Relaxed structures: WP2

Films of WP2 with (100) faces were cut to different thicknesses. Each has the bulk's composition, and bare surfaces. The in-plane lattice was held at the bulk's, and all atoms relaxed.

The (100) surface of WP2 (Cmc21), 4.7 Å film, relaxed in r2SCAN:
18
Lattice="11.1685 0 0 0 4.9903 0 0 0 16.1508" pbc="T T F"
P 2.419 1.564 6.46
P 8.749 4.059 6.46
P 10.338 0.574 6.619
W 4.633 2.441 6.611
P 0.831 3.069 6.619
W 6.535 4.936 6.611
W 1.086 0.043 8.075
P 4.735 0.606 8.075
P 7.771 1.427 8.075
W 10.082 2.538 8.075
P 6.434 3.101 8.075
P 3.398 3.922 8.075
P 10.338 0.574 9.532
W 4.633 2.441 9.54
P 0.831 3.069 9.532
W 6.535 4.936 9.54
P 2.419 1.564 9.69
P 8.749 4.059 9.69

The (100) surface of WP2 (Cmc21), 4.7 Å film, relaxed in PBEsol:
18
Lattice="11.1314 0 0 0 4.9532 0 0 0 16.1508" pbc="T T F"
P 2.441 1.553 6.511
P 8.691 4.03 6.511
P 10.317 0.582 6.601
W 4.658 2.429 6.611
P 0.815 3.058 6.601
W 6.473 4.906 6.611
W 1.084 0.061 8.075
P 4.682 0.587 8.075
P 7.785 1.374 8.075
W 10.047 2.537 8.075
P 6.45 3.063 8.075
P 3.346 3.85 8.075
P 10.317 0.582 9.55
W 4.658 2.429 9.54
P 0.815 3.058 9.55
W 6.473 4.906 9.54
P 2.441 1.553 9.639
P 8.691 4.03 9.639

The (100) surface of WP2 (Cmc21), 6.3 Å film, relaxed in r2SCAN:
24
Lattice="11.1685 0 0 0 4.9903 0 0 0 17.7262" pbc="T T F"
P 10.326 0.626 6.252
P 0.842 3.121 6.252
P 2.46 1.636 6.517
P 8.708 4.131 6.517
W 4.696 2.372 6.79
W 6.473 4.867 6.79
W 10.117 2.487 7.866
W 1.052 4.983 7.866
P 7.8 1.446 8.07
P 3.368 3.941 8.07
P 4.758 0.584 8.356
P 6.41 3.079 8.356
P 10.342 0.584 9.37
P 0.826 3.079 9.37
P 2.216 1.446 9.656
P 8.953 3.941 9.656
W 4.532 2.487 9.86
W 6.636 4.983 9.86
W 10.28 2.372 10.936
W 0.888 4.867 10.936
P 8.044 1.636 11.21
P 3.124 4.131 11.21
P 4.742 0.626 11.474
P 6.426 3.121 11.474

The (100) surface of WP2 (Cmc21), 6.3 Å film, relaxed in PBEsol:
24
Lattice="11.1314 0 0 0 4.9532 0 0 0 17.7262" pbc="T T F"
P 10.31 0.625 6.282
P 0.822 3.102 6.282
P 2.457 1.614 6.566
P 8.674 4.091 6.566
W 4.686 2.372 6.788
W 6.445 4.848 6.788
W 1.041 0.007 7.891
W 10.091 2.483 7.891
P 7.814 1.415 8.075
P 3.317 3.892 8.075
P 4.724 0.574 8.335
P 6.408 3.051 8.335
P 10.29 0.574 9.391
P 0.842 3.051 9.391
P 2.248 1.415 9.652
P 8.883 3.892 9.652
W 6.607 0.007 9.835
W 4.525 2.483 9.835
W 10.252 2.372 10.938
W 0.879 4.848 10.938
P 8.023 1.614 11.16
P 3.109 4.091 11.16
P 4.744 0.625 11.444
P 6.387 3.102 11.444

The (100) surface of WP2 (Cmc21), 7.9 Å film, relaxed in r2SCAN:
30
Lattice="11.1685 0 0 0 4.9903 0 0 0 19.3016" pbc="T T F"
P 10.425 0.655 6.363
P 0.743 3.15 6.363
P 2.325 1.612 6.58
W 4.514 2.394 6.649
P 8.843 4.107 6.58
W 6.654 4.889 6.649
P 7.853 1.452 8.028
W 10.157 2.486 8.043
P 3.315 3.947 8.028
W 1.012 4.981 8.043
P 4.769 0.558 8.067
P 6.4 3.054 8.067
P 10.376 0.601 9.651
P 2.249 1.488 9.651
W 4.555 2.477 9.651
P 0.792 3.096 9.651
P 8.92 3.983 9.651
W 6.613 4.972 9.651
P 4.769 0.558 11.235
P 6.4 3.054 11.235
P 7.853 1.452 11.274
W 10.157 2.486 11.259
P 3.315 3.947 11.274
W 1.012 4.981 11.259
P 2.325 1.612 12.722
W 4.514 2.394 12.652
P 8.843 4.107 12.722
W 6.654 4.889 12.652
P 10.425 0.655 12.938
P 0.743 3.15 12.938

The (100) surface of WP2 (Cmc21), 7.9 Å film, relaxed in PBEsol:
30
Lattice="11.1314 0 0 0 4.9532 0 0 0 19.3016" pbc="T T F"
P 10.391 0.642 6.404
P 0.74 3.119 6.404
P 2.347 1.594 6.621
P 8.784 4.07 6.621
W 4.545 2.392 6.658
W 6.586 4.868 6.658
P 7.854 1.42 8.04
P 3.278 3.896 8.04
W 1.017 0.006 8.06
P 4.732 0.55 8.085
W 10.114 2.482 8.06
P 6.399 3.026 8.085
P 10.337 0.601 9.651
P 2.272 1.484 9.651
W 4.551 2.467 9.651
P 0.794 3.078 9.651
P 8.86 3.961 9.651
W 6.58 4.944 9.651
W 1.017 0.006 11.242
P 4.732 0.55 11.217
W 10.114 2.482 11.242
P 6.399 3.026 11.217
P 7.854 1.42 11.262
P 3.278 3.896 11.262
W 4.545 2.392 12.643
W 6.586 4.868 12.643
P 2.347 1.594 12.68
P 8.784 4.07 12.68
P 10.391 0.642 12.898
P 0.74 3.119 12.898

The (100) surface of WP2 (Cmc21), 9.5 Å film, relaxed in r2SCAN:
36
Lattice="11.1685 0 0 0 4.9903 0 0 0 20.877" pbc="T T F"
P 10.384 0.626 6.348
P 0.784 3.121 6.348
P 2.387 1.611 6.549
P 8.782 4.106 6.549
W 4.588 2.399 6.674
W 6.58 4.894 6.674
P 7.826 1.444 8.047
W 10.127 2.493 7.979
P 3.342 3.939 8.047
W 1.042 4.988 7.979
P 4.763 0.57 8.144
P 6.406 3.065 8.144
P 10.382 0.601 9.547
P 0.786 3.096 9.547
P 2.254 1.503 9.626
P 8.914 3.999 9.626
W 4.554 2.48 9.714
W 6.615 4.976 9.714
W 10.138 2.48 11.163
W 1.03 4.976 11.163
P 4.798 0.601 11.33
P 7.838 1.503 11.251
P 6.371 3.096 11.33
P 3.33 3.999 11.251
P 10.347 0.57 12.733
P 0.822 3.065 12.733
P 2.242 1.444 12.83
P 8.926 3.939 12.83
W 4.542 2.493 12.898
W 6.626 4.988 12.898
W 10.172 2.399 14.203
W 0.996 4.894 14.203
P 7.971 1.611 14.328
P 3.198 4.106 14.328
P 4.8 0.626 14.529
P 6.369 3.121 14.529
